Relaxed structures: CdZnO2

Biaxial strain was applied to CdZnO2 in the (0001) plane. Positive strain is tensile. Indices refer to the conventional cell of the ordered crystal (P3m1). The atoms and the rest of the lattice relaxed, so that the only stress is the imposed one.

CdZnO2 (P3m1), -0.5% biaxial strain in the (0001) plane, relaxed in PBEsol (VASP):
{"group": "P3m1", "cell": {"a": 3.363, "c": 5.664}, "sites": [["Cd", "1c", "2/3", "1/3", 0.0124], ["O", "1a", 0, 0, 0.8452], ["O", "1c", "2/3", "1/3", 0.3997], ["Zn", "1a", 0, 0, 0.5033]]}

CdZnO2 (P3m1), -1.5% biaxial strain in the (0001) plane, other dimensions held, relaxed in PBEsol (VASP):
{"group": "P3m1", "cell": {"a": 3.329, "c": 5.637}, "sites": [["Cd", "1c", "2/3", "1/3", 0.014], ["O", "1a", 0, 0, 0.844], ["O", "1c", "2/3", "1/3", 0.3996], ["Zn", "1a", 0, 0, 0.503]]}
